Relaxed structures: LaB3O6

Biaxial strain was applied to LaB3O6 in the (001) plane. Positive strain is tensile. The atoms and the rest of the lattice relaxed, so that the only stress is the imposed one.

LaB3O6 (C2/c), relaxed in PBEsol (VASP):
{"group": "C2/c", "cell": {"a": 9.883, "b": 8.146, "c": 6.457, "beta": 126.7}, "sites": [["B", "4e", 0, 0.2204, 0.25], ["B", "8f", 0.2257, 0.4316, 0.5812], ["La", "4e", 0, 0.1982, 0.75], ["O", "8f", 0.1029, 0.3113, 0.4908], ["O", "8f", 0.1058, 0.112, 0.2139], ["O", "8f", 0.2, 0.414, 0.995]]}

LaB3O6 (C2/c), -1.2% biaxial strain in the (001) plane, relaxed in PBEsol (VASP):
{"group": "C2/c", "cell": {"a": 9.765, "b": 8.048, "c": 6.466, "beta": 125.87}, "sites": [["B", "4e", 0, 0.2188, 0.25], ["B", "8f", 0.2241, 0.4319, 0.5798], ["La", "4e", 0, 0.1955, 0.75], ["O", "8f", 0.1022, 0.3091, 0.4892], ["O", "8f", 0.1078, 0.1096, 0.2146], ["O", "8f", 0.1979, 0.413, 0.9916]]}

LaB3O6 (C2/c), +1.2% biaxial strain in the (001) plane, relaxed in PBEsol (VASP):
{"group": "C2/c", "cell": {"a": 10.002, "b": 8.244, "c": 6.449, "beta": 127.51}, "sites": [["B", "4e", 0, 0.2226, 0.25], ["B", "8f", 0.2277, 0.4312, 0.5833], ["La", "4e", 0, 0.202, 0.75], ["O", "8f", 0.1035, 0.314, 0.4924], ["O", "8f", 0.1039, 0.1153, 0.2128], ["O", "8f", 0.203, 0.4151, 0.9995]]}

LaB3O6 (C2/c), +2.4% biaxial strain in the (001) plane, relaxed in PBEsol (VASP):
{"group": "C2/c", "cell": {"a": 10.12, "b": 8.342, "c": 6.44, "beta": 128.27}, "sites": [["B", "4e", 0, 0.2256, 0.25], ["B", "8f", 0.2306, 0.4306, 0.5864], ["La", "4e", 0, 0.2076, 0.75], ["O", "8f", 0.102, 0.1199, 0.2113], ["O", "8f", 0.104, 0.3175, 0.4941], ["O", "8f", 0.2076, 0.4164, 0.0058]]}

LaB3O6 (C2/c), +2.4% biaxial strain in the (001) plane, other dimensions held, relaxed in PBEsol (VASP):
{"group": "C2/c", "cell": {"a": 10.121, "b": 8.342, "c": 6.513, "beta": 127.35}, "sites": [["B", "4e", 0, 0.227, 0.25], ["B", "8f", 0.2317, 0.4296, 0.5864], ["La", "4e", 0, 0.21, 0.75], ["O", "8f", 0.1033, 0.3183, 0.4911], ["O", "8f", 0.1038, 0.1223, 0.2129], ["O", "8f", 0.2109, 0.4169, 0.0081]]}
